Relaxed structures: CaNb2Ru3

In CaNb2Ru3, a fraction x of the Nb atoms was replaced by Ta. Every composition used one cell of 12 atoms with 4 of these sites, and the atoms and the lattice relaxed.

CaNb2Ru3 (P4/mmm), relaxed in r2SCAN (our DFT code):
{"group": "P4/mmm", "cell": {"a": 3.185, "c": 10.201}, "sites": [["Ca", "1a", 0, 0, 0], ["Nb", "2g", 0, 0, 0.3387], ["Ru", "1d", 0.5, 0.5, 0.5], ["Ru", "2h", 0.5, 0.5, 0.2076]]}

CaNb2Ru3 (P4/mmm), relaxed in r2SCAN+SOC (our DFT code):
{"group": "P4/mmm", "cell": {"a": 3.185, "c": 10.203}, "sites": [["Ca", "1a", 0, 0, 0], ["Nb", "2g", 0, 0, 0.3387], ["Ru", "1d", 0.5, 0.5, 0.5], ["Ru", "2h", 0.5, 0.5, 0.2076]]}

CaNb2Ru3 (P4/mmm), relaxed in mBEEF (VASP):
{"group": "P4/mmm", "cell": {"a": 3.173, "c": 10.266}, "sites": [["Ca", "1a", 0, 0, 0], ["Nb", "2g", 0, 0, 0.3404], ["Ru", "1d", 0.5, 0.5, 0.5], ["Ru", "2h", 0.5, 0.5, 0.2134]]}

CaNb2Ru3 (P4/mmm), relaxed in HSE06 (our DFT code):
{"group": "P4/mmm", "cell": {"a": 3.177, "c": 10.179}, "sites": [["Ca", "1a", 0, 0, 0], ["Nb", "2g", 0, 0, 0.3383], ["Ru", "1d", 0.5, 0.5, 0.5], ["Ru", "2h", 0.5, 0.5, 0.2103]]}

CaNb2Ru3 (P4/mmm), relaxed in HSE12s (our DFT code):
{"group": "P4/mmm", "cell": {"a": 3.173, "c": 10.163}, "sites": [["Ca", "1a", 0, 0, 0], ["Nb", "2g", 0, 0, 0.3383], ["Ru", "1d", 0.5, 0.5, 0.5], ["Ru", "2h", 0.5, 0.5, 0.211]]}

Ca2TaNb3Ru6 (I4mm), relaxed in PBEsol (our DFT code):
{"group": "I4mm", "cell": {"a": 4.464, "c": 20.243}, "sites": [["Ca", "2a", 0, 0, 0.0002], ["Ca", "2a", 0, 0, 0.5], ["Nb", "2a", 0, 0, 0.3307], ["Nb", "2a", 0, 0, 0.6692], ["Nb", "2a", 0, 0, 0.8307], ["Ru", "4b", 0, 0.5, 0.1026], ["Ru", "4b", 0, 0.5, 0.2499], ["Ru", "4b", 0, 0.5, 0.3973], ["Ta", "2a", 0, 0, 0.1697]]}

Ca2TaNb3Ru6 (I4mm), relaxed in HSE12s (our DFT code):
{"group": "I4mm", "cell": {"a": 4.489, "c": 20.3}, "sites": [["Ca", "2a", 0, 0, 0.0003], ["Ca", "2a", 0, 0, 0.5], ["Nb", "2a", 0, 0, 0.3311], ["Nb", "2a", 0, 0, 0.6688], ["Nb", "2a", 0, 0, 0.831], ["Ru", "4b", 0, 0.5, 0.1049], ["Ru", "4b", 0, 0.5, 0.25], ["Ru", "4b", 0, 0.5, 0.3947], ["Ta", "2a", 0, 0, 0.1696]]}

CaTaNbRu3 (I4/mmm), relaxed in r2SCAN+SOC (our DFT code):
{"group": "I4/mmm", "cell": {"a": 4.5, "c": 20.395}, "sites": [["Ca", "2a", 0, 0, 0], ["Ca", "2b", 0, 0, 0.5], ["Nb", "4e", 0, 0, 0.331], ["Ru", "4d", 0, 0.5, 0.25], ["Ru", "8g", 0, 0.5, 0.1037], ["Ta", "4e", 0, 0, 0.1697]]}

CaTaNbRu3 (I4/mmm), relaxed in mBEEF (VASP):
{"group": "I4/mmm", "cell": {"a": 4.477, "c": 20.537}, "sites": [["Ca", "2a", 0, 0, 0], ["Ca", "2b", 0, 0, 0.5], ["Nb", "4e", 0, 0, 0.3299], ["Ru", "4d", 0, 0.5, 0.25], ["Ru", "8g", 0, 0.5, 0.1066], ["Ta", "4e", 0, 0, 0.1704]]}

CaTaNbRu3 (I4/mmm), relaxed in HSE06 (our DFT code):
{"group": "I4/mmm", "cell": {"a": 4.495, "c": 20.319}, "sites": [["Ca", "2a", 0, 0, 0], ["Ca", "2b", 0, 0, 0.5], ["Nb", "4e", 0, 0, 0.3315], ["Ru", "4d", 0, 0.5, 0.25], ["Ru", "8g", 0, 0.5, 0.1044], ["Ta", "4e", 0, 0, 0.1694]]}

CaTaNbRu3 (I4/mmm), relaxed in HSE12s (our DFT code):
{"group": "I4/mmm", "cell": {"a": 4.49, "c": 20.284}, "sites": [["Ca", "2a", 0, 0, 0], ["Ca", "2b", 0, 0, 0.5], ["Nb", "4e", 0, 0, 0.3315], ["Ru", "4d", 0, 0.5, 0.25], ["Ru", "8g", 0, 0.5, 0.1047], ["Ta", "4e", 0, 0, 0.1694]]}

Ca2Ta3NbRu6 (I4mm), relaxed in PBEsol (our DFT code):
{"group": "I4mm", "cell": {"a": 4.463, "c": 20.242}, "sites": [["Ca", "2a", 0, 0, 0.0002], ["Ca", "2a", 0, 0, 0.5], ["Nb", "2a", 0, 0, 0.8311], ["Ru", "4b", 0, 0.5, 0.1024], ["Ru", "4b", 0, 0.5, 0.2499], ["Ru", "4b", 0, 0.5, 0.3975], ["Ta", "2a", 0, 0, 0.1693], ["Ta", "2a", 0, 0, 0.3305], ["Ta", "2a", 0, 0, 0.6693]]}

Ca2Ta3NbRu6 (I4mm), relaxed in HSE12s (our DFT code):
{"group": "I4mm", "cell": {"a": 4.491, "c": 20.27}, "sites": [["Ca", "2a", 0, 0, 0.0003], ["Ca", "2a", 0, 0, 0.5], ["Nb", "2a", 0, 0, 0.8317], ["Ru", "4b", 0, 0.5, 0.1043], ["Ru", "4b", 0, 0.5, 0.25], ["Ru", "4b", 0, 0.5, 0.3954], ["Ta", "2a", 0, 0, 0.1689], ["Ta", "2a", 0, 0, 0.3308], ["Ta", "2a", 0, 0, 0.669]]}

CaTa2Ru3 (P4/mmm), relaxed in r2SCAN (our DFT code):
{"group": "P4/mmm", "cell": {"a": 3.179, "c": 10.191}, "sites": [["Ca", "1a", 0, 0, 0], ["Ru", "1d", 0.5, 0.5, 0.5], ["Ru", "2h", 0.5, 0.5, 0.2069], ["Ta", "2g", 0, 0, 0.3383]]}

CaTa2Ru3 (P4/mmm), relaxed in PBEsol (our DFT code):
{"group": "P4/mmm", "cell": {"a": 3.156, "c": 10.122}, "sites": [["Ca", "1a", 0, 0, 0], ["Ru", "1d", 0.5, 0.5, 0.5], ["Ru", "2h", 0.5, 0.5, 0.2048], ["Ta", "2g", 0, 0, 0.3383]]}

CaTa2Ru3 (P4/mmm), relaxed in r2SCAN+SOC (our DFT code):
{"group": "P4/mmm", "cell": {"a": 3.179, "c": 10.191}, "sites": [["Ca", "1a", 0, 0, 0], ["Ru", "1d", 0.5, 0.5, 0.5], ["Ru", "2h", 0.5, 0.5, 0.207], ["Ta", "2g", 0, 0, 0.3384]]}

CaTa2Ru3 (P4/mmm), relaxed in mBEEF (VASP):
{"group": "P4/mmm", "cell": {"a": 3.158, "c": 10.274}, "sites": [["Ca", "1a", 0, 0, 0], ["Ru", "1d", 0.5, 0.5, 0.5], ["Ru", "2h", 0.5, 0.5, 0.213], ["Ta", "2g", 0, 0, 0.3406]]}

CaTa2Ru3 (P4/mmm), relaxed in HSE12s (our DFT code):
{"group": "P4/mmm", "cell": {"a": 3.176, "c": 10.13}, "sites": [["Ca", "1a", 0, 0, 0], ["Ru", "1d", 0.5, 0.5, 0.5], ["Ru", "2h", 0.5, 0.5, 0.2083], ["Ta", "2g", 0, 0, 0.3375]]}
